Relaxed structures: SiP

In a sheet of SiP, one Si atom in 32 was replaced by Al, Ge or As. All runs used one cell of 64 atoms, in which the atoms and the in-plane lattice relaxed.

Ge substituting for Si in a sheet of SiP, 1 in 32, relaxed in HSE06 (our DFT code):
64
Lattice="14.0549 0 0 -7.0274 12.1719 0 0 0 17.4101" pbc="T T F"
P 1.77 1.007 6.509
P 5.27 1.015 6.524
P 8.784 1.015 6.524
P 12.285 1.007 6.509
P 0 4.073 6.509
P 3.513 4.057 6.528
P 7.027 4.058 6.523
P 10.542 4.057 6.528
P -1.757 7.1 6.524
P 1.757 7.1 6.524
P 5.271 7.1 6.523
P 8.784 7.1 6.523
P -3.514 10.143 6.524
P 0 10.143 6.523
P 3.514 10.143 6.524
P 7.027 10.144 6.528
Si 0 2.029 7.463
Si 3.515 2.028 7.526
Si 7.027 2.029 7.522
Si 10.54 2.028 7.526
Si -1.757 5.073 7.526
Si 1.757 5.073 7.526
Si 5.272 5.072 7.524
Si 8.783 5.072 7.524
Si -3.514 8.114 7.522
Si 0 8.115 7.523
Si 3.514 8.114 7.522
Si 7.027 8.113 7.524
Si -5.27 11.157 7.526
Si -1.757 11.157 7.523
Si 1.757 11.157 7.523
Si 5.27 11.157 7.526
Ge 0 2.029 9.868
Si 3.52 2.021 9.892
Si 7.027 2.029 9.885
Si 10.535 2.021 9.892
Si -1.754 5.081 9.892
Si 1.754 5.081 9.892
Si 5.27 5.071 9.888
Si 8.785 5.071 9.888
Si -3.514 8.114 9.885
Si 0 8.115 9.887
Si 3.514 8.114 9.885
Si 7.027 8.115 9.888
Si -5.261 11.155 9.892
Si -1.756 11.157 9.887
Si 1.756 11.157 9.887
Si 5.261 11.155 9.892
P 1.798 0.991 10.921
P 5.278 1.014 10.886
P 8.777 1.014 10.886
P 12.257 0.991 10.921
P 0 4.104 10.921
P 3.511 4.056 10.884
P 7.027 4.057 10.886
P 10.544 4.056 10.884
P -1.76 7.107 10.886
P 1.76 7.107 10.886
P 5.27 7.101 10.886
P 8.785 7.101 10.886
P -3.51 10.137 10.886
P 0 10.143 10.885
P 3.51 10.137 10.886
P 7.027 10.146 10.884

Ge substituting for Si in a sheet of SiP, 1 in 32, relaxed in HSEsol (VASP):
64
Lattice="13.9657 0 0 -6.9829 12.0947 0 0 0 17.4101" pbc="T T F"
P 1.759 1 6.516
P 5.237 1.008 6.529
P 8.728 1.008 6.529
P 12.207 1 6.516
P 0 4.047 6.516
P 3.491 4.031 6.533
P 6.983 4.032 6.528
P 10.475 4.031 6.533
P -1.746 7.055 6.529
P 1.746 7.055 6.529
P 5.238 7.055 6.528
P 8.728 7.055 6.528
P -3.492 10.079 6.529
P 0 10.079 6.528
P 3.492 10.079 6.529
P 6.983 10.079 6.533
Si 0 2.016 7.47
Si 3.493 2.015 7.531
Si 6.983 2.016 7.527
Si 10.473 2.015 7.531
Si -1.746 5.041 7.531
Si 1.746 5.041 7.531
Si 5.238 5.04 7.529
Si 8.727 5.04 7.529
Si -3.492 8.063 7.527
Si 0 8.063 7.528
Si 3.492 8.063 7.527
Si 6.983 8.062 7.529
Si -5.236 11.086 7.531
Si -1.746 11.087 7.528
Si 1.746 11.087 7.528
Si 5.236 11.086 7.531
Ge 0 2.016 9.86
Si 3.498 2.009 9.887
Si 6.983 2.016 9.881
Si 10.468 2.009 9.887
Si -1.743 5.049 9.887
Si 1.743 5.049 9.887
Si 5.237 5.039 9.884
Si 8.729 5.039 9.884
Si -3.492 8.063 9.881
Si 0 8.064 9.882
Si 3.492 8.063 9.881
Si 6.983 8.064 9.884
Si -5.228 11.084 9.887
Si -1.745 11.086 9.882
Si 1.745 11.086 9.882
Si 5.228 11.084 9.887
P 1.783 0.986 10.912
P 5.244 1.008 10.882
P 8.722 1.008 10.882
P 12.183 0.986 10.912
P 3.489 4.03 10.878
P 6.983 4.031 10.882
P 10.477 4.03 10.878
P 0 4.075 10.912
P -1.749 7.062 10.882
P 1.749 7.062 10.882
P 5.237 7.055 10.882
P 8.729 7.055 10.882
P -3.488 10.073 10.882
P 0 10.079 10.88
P 3.488 10.073 10.882
P 6.983 10.082 10.878

As substituting for Si in a sheet of SiP, 1 in 32, relaxed in r2SCAN (our DFT code):
64
Lattice="14.0995 0 0 -7.0497 12.2105 0 0 0 17.4101" pbc="T T F"
P 1.782 1.006 6.527
P 5.294 1.017 6.529
P 8.806 1.017 6.529
P 12.318 1.006 6.527
P 0 4.093 6.527
P 3.53 4.073 6.529
P 7.05 4.069 6.53
P 10.57 4.073 6.529
P -1.766 7.128 6.529
P 1.766 7.128 6.529
P 5.287 7.123 6.53
P 8.813 7.123 6.53
P -3.522 10.17 6.529
P 0 10.175 6.536
P 3.522 10.17 6.529
P 7.05 10.17 6.529
Si 0 2.035 7.402
Si 3.536 2.04 7.521
Si 7.05 2.038 7.531
Si 10.563 2.04 7.521
Si -1.772 5.095 7.521
Si 1.772 5.095 7.521
Si 5.292 5.09 7.528
Si 8.807 5.09 7.528
Si -3.528 8.139 7.531
Si 0 8.139 7.527
Si 3.528 8.139 7.531
Si 7.05 8.135 7.528
Si -5.286 11.181 7.521
Si -1.764 11.194 7.527
Si 1.764 11.194 7.527
Si 5.286 11.181 7.521
As 0 2.035 9.861
Si 3.543 2.041 9.879
Si 7.05 2.039 9.898
Si 10.556 2.041 9.879
Si -1.776 5.101 9.879
Si 1.776 5.101 9.879
Si 5.292 5.09 9.893
Si 8.808 5.09 9.893
Si -3.528 8.138 9.898
Si 0 8.137 9.89
Si 3.528 8.138 9.898
Si 7.05 8.135 9.893
Si -5.283 11.174 9.879
Si -1.765 11.195 9.89
Si 1.765 11.195 9.89
Si 5.283 11.174 9.879
P 1.821 0.984 10.902
P 5.286 1.017 10.888
P 8.814 1.017 10.888
P 12.278 0.984 10.902
P 0 4.138 10.902
P 3.526 4.071 10.879
P 7.05 4.073 10.891
P 10.574 4.071 10.879
P -1.761 7.121 10.888
P 1.761 7.121 10.888
P 5.29 7.121 10.891
P 8.81 7.121 10.891
P -3.526 10.177 10.888
P 0 10.175 10.879
P 3.526 10.177 10.888
P 7.05 10.174 10.879

As substituting for Si in a sheet of SiP, 1 in 32, relaxed in PBEsol (our DFT code):
64
Lattice="14.0128 0 0 -7.0064 12.1354 0 0 0 17.4101" pbc="T T F"
P 1.774 0.998 6.509
P 5.263 1.011 6.511
P 8.749 1.011 6.511
P 12.238 0.998 6.509
P 3.51 4.049 6.506
P 7.006 4.043 6.513
P 10.503 4.049 6.506
P 0 4.072 6.509
P -1.756 7.087 6.511
P 1.756 7.087 6.511
P 5.253 7.08 6.513
P 8.76 7.08 6.513
P -3.499 10.106 6.511
P 0 10.113 6.518
P 3.499 10.106 6.511
P 7.006 10.105 6.506
Si 0 2.023 7.405
Si 3.517 2.029 7.522
Si 7.006 2.026 7.537
Si 10.495 2.029 7.522
Si -1.765 5.065 7.522
Si 1.765 5.065 7.522
Si 5.259 5.059 7.531
Si 8.753 5.059 7.531
Si -3.506 8.089 7.537
Si 0 8.089 7.53
Si 3.506 8.089 7.537
Si 7.006 8.085 7.531
Si -5.254 11.108 7.522
Si -1.753 11.125 7.53
Si 1.753 11.125 7.53
Si 5.254 11.108 7.522
As 0 2.023 9.856
Si 3.524 2.031 9.873
Si 7.006 2.026 9.898
Si 10.488 2.031 9.873
Si -1.77 5.071 9.873
Si 1.77 5.071 9.873
Si 5.259 5.059 9.89
Si 8.754 5.059 9.89
Si -3.506 8.088 9.898
Si 0 8.087 9.887
Si 3.506 8.088 9.898
Si 7.006 8.086 9.89
Si -5.251 11.102 9.873
Si -1.754 11.126 9.887
Si 1.754 11.126 9.887
Si 5.251 11.102 9.873
P 1.811 0.977 10.914
P 5.252 1.01 10.909
P 8.761 1.01 10.909
P 12.202 0.977 10.914
P 3.504 4.046 10.9
P 7.006 4.049 10.911
P 10.509 4.046 10.9
P 0 4.113 10.914
P -1.749 7.077 10.909
P 1.749 7.077 10.909
P 5.258 7.077 10.911
P 8.755 7.077 10.911
P -3.503 10.116 10.909
P 0 10.113 10.898
P 3.503 10.116 10.909
P 7.006 10.112 10.9

As substituting for Si in a sheet of SiP, 1 in 32, relaxed in vdW-DF3-opt1 (Quantum ESPRESSO):
64
Lattice="14.0739 0 0 -7.037 12.1884 0 0 0 17.4101" pbc="T T F"
P 1.778 1.005 6.487
P 5.285 1.016 6.498
P 8.789 1.016 6.498
P 12.296 1.005 6.487
P 0 4.085 6.487
P 3.521 4.064 6.505
P 7.037 4.062 6.499
P 10.553 4.064 6.505
P -1.763 7.116 6.498
P 1.763 7.116 6.498
P 5.277 7.11 6.499
P 8.797 7.11 6.499
P -3.515 10.151 6.498
P 0 10.157 6.513
P 3.515 10.151 6.498
P 7.037 10.154 6.505
Si 0 2.031 7.405
Si 3.527 2.03 7.519
Si 7.037 2.035 7.529
Si 10.547 2.03 7.519
Si -1.762 5.086 7.519
Si 1.762 5.086 7.519
Si 5.283 5.082 7.526
Si 8.791 5.082 7.526
Si -3.522 8.124 7.529
Si 0 8.12 7.526
Si 3.522 8.124 7.529
Si 7.037 8.119 7.526
Si -5.272 11.166 7.519
Si -1.764 11.175 7.526
Si 1.764 11.175 7.526
Si 5.272 11.166 7.519
As 0 2.031 9.888
Si 3.535 2.032 9.88
Si 7.037 2.034 9.899
Si 10.539 2.032 9.88
Si -1.768 5.092 9.88
Si 1.768 5.092 9.88
Si 5.282 5.081 9.893
Si 8.792 5.081 9.893
Si -3.521 8.124 9.899
Si 0 8.117 9.892
Si 3.521 8.124 9.899
Si 7.037 8.121 9.893
Si -5.271 11.158 9.88
Si -1.766 11.177 9.892
Si 1.766 11.177 9.892
Si 5.271 11.158 9.88
P 1.843 0.967 10.947
P 5.276 1.018 10.915
P 8.798 1.018 10.915
P 12.231 0.967 10.947
P 3.518 4.063 10.901
P 7.037 4.066 10.918
P 10.556 4.063 10.901
P 0 4.159 10.947
P -1.76 7.107 10.915
P 1.76 7.107 10.915
P 5.281 7.108 10.918
P 8.793 7.108 10.918
P -3.521 10.158 10.915
P 0 10.157 10.9
P 3.521 10.158 10.915
P 7.037 10.157 10.901

As substituting for Si in a sheet of SiP, 1 in 32, relaxed in r2SCAN+rVV10 (our DFT code):
64
Lattice="14.0678 0 0 -7.0339 12.1831 0 0 0 17.4101" pbc="T T F"
P 1.78 1.003 6.526
P 5.282 1.015 6.528
P 8.786 1.015 6.528
P 12.288 1.003 6.526
P 0 4.085 6.526
P 3.522 4.064 6.525
P 7.034 4.06 6.53
P 10.545 4.064 6.525
P -1.761 7.113 6.528
P 1.761 7.113 6.528
P 5.274 7.107 6.53
P 8.793 7.107 6.53
P -3.513 10.147 6.528
P 3.513 10.147 6.528
P 7.034 10.146 6.525
P 0 10.153 6.532
Si 0 2.031 7.399
Si 3.529 2.037 7.522
Si 7.034 2.033 7.534
Si 10.538 2.037 7.522
Si -1.77 5.084 7.522
Si 1.77 5.084 7.522
Si 5.28 5.079 7.53
Si 8.788 5.079 7.53
Si -3.519 8.121 7.534
Si 0 8.122 7.528
Si 3.519 8.121 7.534
Si 7.034 8.117 7.53
Si -5.275 11.154 7.522
Si -1.759 11.168 7.528
Si 1.759 11.168 7.528
Si 5.275 11.154 7.522
As 0 2.031 9.851
Si 3.536 2.038 9.877
Si 7.034 2.034 9.897
Si 10.532 2.038 9.877
Si -1.775 5.089 9.877
Si 1.775 5.089 9.877
Si 5.279 5.078 9.892
Si 8.789 5.078 9.892
Si -3.52 8.12 9.897
Si 0 8.121 9.889
Si 3.52 8.12 9.897
Si 7.034 8.118 9.892
Si -5.272 11.147 9.877
Si 5.272 11.147 9.877
Si -1.76 11.169 9.889
Si 1.76 11.169 9.889
P 1.812 0.984 10.9
P 5.274 1.014 10.89
P 8.794 1.014 10.89
P 12.256 0.984 10.9
P 0 4.123 10.9
P 3.518 4.062 10.883
P 7.034 4.064 10.892
P 10.55 4.062 10.883
P -1.757 7.106 10.89
P 1.757 7.106 10.89
P 5.278 7.106 10.892
P 8.79 7.106 10.892
P -3.517 10.155 10.89
P 0 10.153 10.883
P 3.517 10.155 10.89
P 7.034 10.152 10.883

As substituting for Si in a sheet of SiP, 1 in 32, relaxed in HSE06 (our DFT code):
64
Lattice="14.0636 0 0 -7.0318 12.1794 0 0 0 17.4101" pbc="T T F"
P 1.777 1.004 6.529
P 5.281 1.015 6.528
P 8.783 1.015 6.528
P 12.286 1.004 6.529
P 0 4.082 6.529
P 3.521 4.063 6.527
P 7.032 4.059 6.531
P 10.542 4.063 6.527
P -1.761 7.111 6.528
P 1.761 7.111 6.528
P 5.273 7.105 6.531
P 8.791 7.105 6.531
P -3.512 10.143 6.528
P 0 10.15 6.536
P 3.512 10.143 6.528
P 7.032 10.143 6.527
Si 0 2.03 7.409
Si 3.528 2.035 7.521
Si 7.032 2.033 7.534
Si 10.535 2.035 7.521
Si -1.768 5.083 7.521
Si 1.768 5.083 7.521
Si 5.279 5.077 7.53
Si 8.785 5.077 7.53
Si -3.518 8.118 7.534
Si 0 8.118 7.528
Si 3.518 8.118 7.534
Si 7.032 8.114 7.53
Si -5.272 11.151 7.521
Si -1.76 11.165 7.528
Si 1.76 11.165 7.528
Si 5.272 11.151 7.521
As 0 2.03 9.857
Si 3.536 2.037 9.876
Si 7.032 2.034 9.898
Si 10.528 2.037 9.876
Si -1.774 5.088 9.876
Si 1.774 5.088 9.876
Si 5.278 5.077 9.892
Si 8.785 5.077 9.892
Si -3.519 8.118 9.898
Si 0 8.116 9.889
Si 3.519 8.118 9.898
Si 7.032 8.114 9.892
Si -5.27 11.144 9.876
Si 5.27 11.144 9.876
Si -1.761 11.166 9.889
Si 1.761 11.166 9.889
P 1.812 0.984 10.896
P 5.272 1.014 10.89
P 8.792 1.014 10.89
P 12.252 0.984 10.896
P 0 4.122 10.896
P 3.517 4.06 10.881
P 7.032 4.063 10.892
P 10.547 4.06 10.881
P -1.756 7.103 10.89
P 1.756 7.103 10.89
P 5.276 7.103 10.892
P 8.787 7.103 10.892
P 0 10.15 10.879
P 7.032 10.148 10.881
P -3.516 10.152 10.89
P 3.516 10.152 10.89
